Relaxed structures: WMo3Te8

One point defect at a time was put into WMo3Te8: Te vacancy (site 2 of 4); Te vacancy (site 3 of 4). The perfect cell has 24 atoms. Its lattice was held, and the atoms relaxed.

A neutral Te vacancy (site 2 of 4) in WMo3Te8 (Pmm2), 24-atom cell, relaxed in rev-vdW-DF2 (VASP):
23
Lattice="-7.0694 0 0 3.5347 0 6.1239 0 14.0729 0" pbc="T T T"
Te -3.529 1.8 1.019
Te -0.006 1.8 1.019
Te -3.542 12.242 1.027
Te 0.007 12.242 1.027
W -3.71 7.055 1.089
W 0.175 7.055 1.089
Te -1.767 5.313 1.987
Te -1.767 8.837 2.03
Mo -5.302 14.069 2.043
Mo -1.767 14.054 2.044
Te -5.302 5.09 2.054
Mo 1.767 7.054 3.922
Te -1.767 1.8 4.085
Te 1.767 1.798 4.092
Mo -1.767 7.06 4.09
Te -1.767 12.238 4.084
Te 1.767 12.243 4.077
Te -3.572 5.296 5.123
Te 0.037 5.296 5.123
Te -3.528 8.857 5.102
Te -0.007 8.857 5.102
Mo -3.534 14.053 5.106
Mo -0.001 14.053 5.106

A neutral Te vacancy (site 3 of 4) in WMo3Te8 (Pmm2), 24-atom cell, relaxed in rev-vdW-DF2 (VASP):
23
Lattice="-7.0694 0 0 3.5347 0 6.1239 0 14.0729 0" pbc="T T T"
Te -3.532 1.815 1.021
Te -0.002 1.815 1.021
W -3.536 7.021 1.016
W 0.001 7.021 1.016
Te -3.569 12.309 1
Te 0.034 12.309 1
Mo -1.767 0.017 2.041
Te -1.767 5.205 2.045
Te -5.302 8.842 2.041
Te -1.767 8.839 2.045
Mo -5.302 0.01 2.142
Te -5.302 5.206 2.052
Te -1.767 1.815 4.079
Mo -1.767 7.02 4.088
Mo 1.767 7.032 4.087
Te 1.767 12.211 4.082
Te -1.767 12.31 4.122
Mo -3.622 0.01 5.052
Mo 0.087 0.01 5.052
Te -3.541 5.204 5.097
Te 0.006 5.204 5.097
Te -3.531 8.844 5.103
Te -0.004 8.844 5.103
